Computed properties of Au3CuInBi (P3m1)

Au3CuInBi was built from Ni3CuInBi (P3m1; itself made from Ni2In by substitution) by replacing Ni by Au.

VASP relaxed the cell in PBEsol, with PBE PAW potentials (Cu, In_d, Au, Bi_d), a 500 eV cutoff, Gaussian smearing of 0.1 eV. That geometry also served for the hybrid HSE06 (VASP) and the hybrid M06-SX (VASP). A copy was also relaxed with the machine-learned potential PET-OMat-S.

Computing times, on virtual CPUs of a shared Intel Xeon server
Method | k-points | One run
PBEsol (VASP) | 10×10×7 | not given
r2SCAN (GPAW) | 10×10×7 | 4 min on 8 CPUs
TM (VASP) | 10×10×7 | not given
M06-SX (VASP) | 8×8×6 | not given
HSE06 (VASP) | 8×8×6 | not given
PET-OMat-S | n/a | under 1 s on 1 CPU
One run is the wall time to compute the 6-atom cell from scratch, at fixed geometry with those k-points, plus any analysis of its bands, orbitals and charges, which differs between methods. M06-SX (VASP) takes its exact exchange from every second k-point along each axis. HSE06 (VASP) takes its exact exchange from every second k-point along each axis.

An atom moved by 0.8 Å as the cell relaxed, so its bonds may not be those that it was built with. The cell's proportions changed by 37% as it relaxed. A machine-learned potential finds that this structure, once disturbed, distorts and gains at least 50 meV per atom. HSE06 tends to make a metal's bands too wide and its moments too large, so a GGA is often nearer to measurement. M06-SX tends to make a metal's bands too wide and its moments too large, so a GGA is often nearer to measurement. M06-SX is a screened hybrid meta-GGA of the Minnesota family, meant for both molecules and solids. The density of states is a broadened average over interpolated bands, and can be 20% or more from the value at the Fermi level itself.

The crystal is trigonal (P3m1). Its primitive cell in POSCAR format:
Au3CuInBi
1.0
4.3476 0 0
-2.1738 3.7651 0
0 0 7.334
Au Cu In Bi
3 1 1 1
Direct
0 0 0.5394
0.6667 0.3333 0.8825
0.3333 0.6667 0.0942
0 0 0.9721
0.3333 0.6667 0.6979
0.6667 0.3333 0.3138

Property | Method and value
Formation energy (eV/atom) | PBEsol gives −0.020, PET-OMat-S gives −0.021
Volume per atom (Å³) | PBEsol gives 20.01, PET-OMat-S gives 21.49
Bulk modulus (GPa) | PET-OMat-S gives 60
Density of states at E_F (states/eV per atom) | PBEsol gives 0.38, HSE06 gives 0.31, M06-SX gives 0.29

It has no band gap in PBEsol. It has none in M06-SX or HSE06 either.

At 0 K, PET-OMat-S finds no imaginary vibration in a supercell of 24 atoms.